Relaxed structures: Hf2GeN

In Hf2GeN, one N atom in 8 was replaced by C or O. All runs used one cell of 32 atoms, in which the atoms and the lattice relaxed.

Hf2GeN (P63/mmc), relaxed in PBEsol:
{"group": "P6_3/mmc", "cell": {"a": 3.211, "c": 13.353}, "sites": [["Ge", "2d", "1/3", "2/3", 0.75], ["Hf", "4f", "1/3", "2/3", 0.0932], ["N", "2a", 0, 0, 0]]}

Hf2GeN (P63/mmc), relaxed in HSE06:
{"group": "P6_3/mmc", "cell": {"a": 3.236, "c": 13.377}, "sites": [["Ge", "2c", "1/3", "2/3", 0.25], ["Hf", "4f", "1/3", "2/3", 0.5935], ["N", "2a", 0, 0, 0]]}

C substituting for N in Hf2GeN (P63/mmc), 1 in 8, relaxed in r2SCAN:
{"group": "P-3m1", "cell": {"a": 6.483, "c": 13.403}, "sites": [["C", "1a", 0, 0, 0], ["Ge", "2d", "1/3", "2/3", 0.7491], ["Ge", "6i", 0.1676, 0.3351, 0.2504], ["Hf", "2d", "1/3", "2/3", 0.0931], ["Hf", "2d", "1/3", "2/3", 0.4071], ["Hf", "6i", 0.1666, 0.3332, 0.5935], ["Hf", "6i", 0.1667, 0.3333, 0.9062], ["N", "1b", 0, 0, 0.5], ["N", "3e", 0, 0.5, 0], ["N", "3f", 0, 0.5, 0.5]]}

C substituting for N in Hf2GeN (P63/mmc), 1 in 8, relaxed in PBEsol:
{"group": "P-3m1", "cell": {"a": 6.421, "c": 13.42}, "sites": [["C", "1a", 0, 0, 0], ["Ge", "2d", "1/3", "2/3", 0.7491], ["Ge", "6i", 0.1673, 0.3346, 0.2505], ["Hf", "2d", "1/3", "2/3", 0.0926], ["Hf", "2d", "1/3", "2/3", 0.4076], ["Hf", "6i", 0.1666, 0.3333, 0.5928], ["Hf", "6i", 0.1668, 0.3337, 0.9066], ["N", "1b", 0, 0, 0.5], ["N", "3e", 0, 0.5, 0], ["N", "3f", 0, 0.5, 0.5]]}

C substituting for N in Hf2GeN (P63/mmc), 1 in 8, relaxed in HSE06:
{"group": "P-3m1", "cell": {"a": 6.47, "c": 13.458}, "sites": [["C", "1a", 0, 0, 0], ["Ge", "2d", "1/3", "2/3", 0.7491], ["Ge", "6i", 0.1675, 0.3351, 0.2505], ["Hf", "2d", "1/3", "2/3", 0.0926], ["Hf", "2d", "1/3", "2/3", 0.4075], ["Hf", "6i", 0.1666, 0.3333, 0.593], ["Hf", "6i", "1/6", "1/3", 0.9066], ["N", "1b", 0, 0, 0.5], ["N", "3e", 0, 0.5, 0], ["N", "3f", 0, 0.5, 0.5]]}

O substituting for N in Hf2GeN (P63/mmc), 1 in 8, relaxed in r2SCAN:
{"group": "P-3m1", "cell": {"a": 6.498, "c": 13.28}, "sites": [["Ge", "2d", "1/3", "2/3", 0.7495], ["Ge", "6i", 0.1661, 0.3323, 0.2499], ["Hf", "2d", "1/3", "2/3", 0.0941], ["Hf", "2d", "1/3", "2/3", 0.4063], ["Hf", "6i", 0.1666, 0.3332, 0.5941], ["Hf", "6i", 0.1699, 0.3397, 0.9046], ["N", "1b", 0, 0, 0.5], ["N", "3e", 0, 0.5, 0], ["N", "3f", 0, 0.5, 0.5], ["O", "1a", 0, 0, 0]]}

O substituting for N in Hf2GeN (P63/mmc), 1 in 8, relaxed in PBEsol:
{"group": "P-3m1", "cell": {"a": 6.428, "c": 13.324}, "sites": [["Ge", "2d", "1/3", "2/3", 0.7497], ["Ge", "6i", 0.1664, 0.3328, 0.2498], ["Hf", "2d", "1/3", "2/3", 0.0934], ["Hf", "2d", "1/3", "2/3", 0.4071], ["Hf", "6i", 0.1666, 0.3331, 0.5935], ["Hf", "6i", 0.1694, 0.3388, 0.9053], ["N", "1b", 0, 0, 0.5], ["N", "3e", 0, 0.5, 0], ["N", "3f", 0, 0.5, 0.5], ["O", "1a", 0, 0, 0]]}

O substituting for N in Hf2GeN (P63/mmc), 1 in 8, relaxed in HSE06:
{"group": "P-3m1", "cell": {"a": 6.481, "c": 13.345}, "sites": [["Ge", "2d", "1/3", "2/3", 0.7495], ["Ge", "6i", 0.1661, 0.3322, 0.2498], ["Hf", "2d", "1/3", "2/3", 0.0936], ["Hf", "2d", "1/3", "2/3", 0.4069], ["Hf", "6i", 0.1666, 0.3332, 0.5936], ["Hf", "6i", 0.1699, 0.3397, 0.9051], ["N", "1b", 0, 0, 0.5], ["N", "3e", 0, 0.5, 0], ["N", "3f", 0, 0.5, 0.5], ["O", "1a", 0, 0, 0]]}
